Relaxed structures: BN

Sheets with different numbers of (010) layers were taken from layered BN, stacked as in the bulk. Each sheet stands free in vacuum, and its atoms and in-plane lattice relaxed.

A sheet of BN (Fmm2), 3 layers, relaxed in LDA (CP2K):
6
Lattice="2.4889 -0.0008 0 -1.242 2.1569 0 0 0 19.5577" pbc="T T F"
B 2.455 0.019 6.477
N -0.032 1.457 6.476
N 1.935 0.319 9.779
B 0.691 1.039 9.779
B 2.455 0.019 13.081
N -0.032 1.457 13.081

A sheet of BN (Fmm2), 5 layers, relaxed in rev-vdW-DF2 (VASP):
10
Lattice="2.5102 -0.0018 0 -1.2535 2.1748 0 0 0 26.1153" pbc="T T F"
B 2.278 0.132 6.526
N -0.231 1.584 6.524
N 2.252 0.148 9.798
B 0.997 0.873 9.798
B 2.236 0.157 13.058
N -0.273 1.608 13.058
N 2.252 0.148 16.317
B 0.997 0.873 16.317
B 2.278 0.132 19.589
N -0.231 1.584 19.591

A sheet of BN (Fmm2), 5 layers, relaxed in LDA (CP2K):
10
Lattice="2.4899 -0.0018 0 -1.2434 2.1572 0 0 0 26.1153" pbc="T T F"
B 2.242 0.142 6.538
N -0.247 1.581 6.537
N 2.241 0.142 9.802
B 0.997 0.862 9.802
B 2.239 0.143 13.058
N -0.25 1.583 13.058
N 2.241 0.142 16.314
B 0.997 0.862 16.314
B 2.242 0.142 19.577
N -0.247 1.581 19.578
